Relaxed structures: LaSc2BiO6

One point defect at a time was put into LaSc2BiO6: O vacancy (3-fold site); Sc vacancy (site 2 of 2); Bi interstitial. The perfect cell has 30 atoms. Its lattice was held, and the atoms relaxed.

A neutral O vacancy (3-fold site) in LaSc2BiO6 (R3), 30-atom cell, relaxed in PBEsol (VASP):
29
Lattice="-5.7199 0 0 2.86 -4.9536 0 0 0 14.1529" pbc="T T T"
Sc 0.033 -3.291 0.768
O 1.313 -4.594 1.696
O -1.663 -3.693 1.82
O 0.551 -1.595 1.798
Bi -2.823 -1.628 2.293
Sc -2.817 -4.945 3.048
O -3.339 -3.154 3.958
O -1.288 -1.246 4.047
O -3.913 -0.437 4.126
La -0.037 -3.24 4.382
Sc -2.902 -1.805 5.45
O -1.383 -2.808 6.318
O 1.306 -2.68 6.381
Bi -0.659 -0.022 6.947
Sc -0.122 -3.245 7.855
O 1.756 -3.725 8.799
O -0.532 -1.491 8.772
O -1.109 -4.533 9.032
La -2.9 -1.595 9.32
Sc -2.824 -4.906 10.191
O -4.504 -1.303 11.222
O -2.375 -3.219 11.252
O -1.713 -0.402 11.25
Bi -0.005 -3.32 11.744
Sc -2.855 -1.641 12.548
O -0.53 -4.826 13.508
O 1.592 -2.974 13.498
O -1.076 -2.069 13.536
La 2.851 -4.944 13.883

A neutral Sc vacancy (site 2 of 2) in LaSc2BiO6 (R3), 30-atom cell, spin-polarized, relaxed in PBEsol (VASP):
29
Lattice="-5.7199 0 0 2.86 -4.9536 0 0 0 14.1529" pbc="T T T"
Sc 0 -3.302 0.882
O 1.26 -4.572 1.796
O -1.73 -3.759 1.796
O 0.47 -1.576 1.796
Bi -2.86 -1.651 2.361
Sc 0 0 3.16
O -3.38 -3.147 4
O -1.305 -1.353 4
O -3.895 -0.454 4
La 0 -3.302 4.43
Sc -2.86 -1.651 5.499
O 0.68 -4.841 6.293
O -1.673 -3.122 6.293
O 0.993 -1.944 6.293
Bi 0 0 7.314
Sc 0 -3.302 7.677
O -1.133 -4.717 8.583
O 1.791 -3.576 8.583
O -0.659 -1.614 8.583
La -2.86 -1.651 9.337
O -1.922 -2.987 11.248
O -4.485 -1.795 11.248
O -2.172 -0.172 11.248
Bi 0 -3.302 11.919
Sc -2.86 -1.651 12.593
O -0.553 -4.817 13.555
O 1.589 -3.024 13.555
O -1.036 -2.066 13.555
La 0 0 14.084

A neutral Bi interstitial in LaSc2BiO6 (R3), 30-atom cell, spin-polarized, relaxed in PBEsol (VASP):
31
Lattice="-5.7199 0 0 2.86 -4.9536 0 0 0 14.1529" pbc="T T T"
La -2.398 -4.696 0.007
O -3.337 -2.477 0.04
Sc 0.378 -3.142 0.898
O 1.548 -4.567 1.714
O -1.328 -3.556 2.023
O 0.735 -1.481 1.989
Bi -2.706 -1.633 2.144
Sc -2.764 -4.871 3.181
O -3.385 -3.06 3.912
O -1.184 -1.134 4.186
La -0.028 -3.235 4.313
O -3.971 -0.308 4.253
Sc -2.877 -1.649 5.338
O -1.636 -3.04 6.13
O 1.118 -2.198 6.46
Bi -0.124 -0.204 6.557
O -2.464 -0.102 6.623
Sc -0.294 -3.397 7.636
O -1.833 -4.593 8.334
O -0.862 -1.549 8.33
La -3.318 -1.698 8.614
O 1.193 -3.684 9.093
Sc -0.631 -0.286 9.894
O -4.574 -1.046 10.49
O -2.072 -1.486 10.716
Bi -1.356 -3.635 10.851
O 2.095 -4.708 12.032
Bi 1.101 -2.675 11.984
Sc -2.123 -1.18 12.751
O -0.494 -1.885 13.644
O -0.136 -4.605 13.65
